Relaxed structures: La3Cu

One point defect at a time was put into La3Cu: Cu vacancy; La-on-Cu antisite. The perfect cell has 36 atoms. Its lattice was held, and the atoms relaxed.

A neutral Cu vacancy in La3Cu (Imm2), 36-atom cell, relaxed in PBEsol:
{"group": "Imm2", "cell": {"a": 10.795, "b": 10.881, "c": 17.266}, "sites": [["Cu", "2a", 0, 0, 0.3101], ["Cu", "2a", 0, 0, 0.6412], ["Cu", "4c", 0.1606, 0.5, 0.4658], ["Cu", "4c", 0.161, 0.5, 0.1421], ["Cu", "4c", 0.1694, 0.5, 0.8085], ["La", "2b", 0, 0.5, 0.3245], ["La", "2b", 0, 0.5, 0.6664], ["La", "2b", 0, 0.5, 0.9996], ["La", "4c", 0.1645, 0, 0.8274], ["La", "4c", 0.1691, 0, 0.1709], ["La", "4c", 0.1695, 0, 0.5008], ["La", "4d", 0, 0.2896, 0.1866], ["La", "4d", 0, 0.2981, 0.5243], ["La", "4d", 0, 0.3, 0.8534], ["La", "8e", 0.1617, 0.1932, 0.0206], ["La", "8e", 0.1664, 0.2067, 0.3587], ["La", "8e", 0.1696, 0.2039, 0.6885]]}

A neutral Cu vacancy in La3Cu (Imm2), 36-atom cell, relaxed in r2SCAN (doubtful: this method may have relaxed the cell to another structure than the given one):
{"group": "Imm2", "cell": {"a": 11.053, "b": 11.361, "c": 17.341}, "sites": [["Cu", "2b", 0, 0.5, 0.0105], ["Cu", "2b", 0, 0.5, 0.313], ["Cu", "4c", 0.1617, 0, 0.813], ["Cu", "4c", 0.1618, 0, 0.1106], ["Cu", "4c", 0.1715, 0, 0.5153], ["La", "2a", 0, 0, 0.3728], ["La", "2a", 0, 0, 0.6679], ["La", "2a", 0, 0, 0.9738], ["La", "4c", 0.1626, 0.5, 0.4801], ["La", "4c", 0.1669, 0.5, 0.1689], ["La", "4c", 0.1703, 0.5, 0.8698], ["La", "4d", 0, 0.1801, 0.188], ["La", "4d", 0, 0.2122, 0.5157], ["La", "4d", 0, 0.2137, 0.8369], ["La", "8e", 0.1632, 0.3225, 0.681], ["La", "8e", 0.1648, 0.2805, 0.0214], ["La", "8e", 0.1702, 0.2944, 0.3405]]}

A neutral La-on-Cu antisite in La3Cu (Imm2), 36-atom cell, relaxed in PBEsol:
{"group": "Imm2", "cell": {"a": 10.795, "b": 10.881, "c": 17.266}, "sites": [["Cu", "2a", 0, 0, 0.3096], ["Cu", "2a", 0, 0, 0.6403], ["Cu", "4c", 0.1642, 0.5, 0.8056], ["Cu", "4c", 0.1774, 0.5, 0.1392], ["Cu", "4c", 0.1813, 0.5, 0.473], ["La", "2a", 0, 0, 0.9637], ["La", "2b", 0, 0.5, 0.0035], ["La", "2b", 0, 0.5, 0.3383], ["La", "2b", 0, 0.5, 0.6623], ["La", "4c", 0.1613, 0, 0.4969], ["La", "4c", 0.1686, 0, 0.1702], ["La", "4c", 0.1781, 0, 0.8182], ["La", "4d", 0, 0.2976, 0.8556], ["La", "4d", 0, 0.2992, 0.5206], ["La", "4d", 0, 0.3033, 0.1899], ["La", "8e", 0.1614, 0.2086, 0.6882], ["La", "8e", 0.1679, 0.2057, 0.3558], ["La", "8e", 0.1766, 0.2158, 0.0281]]}
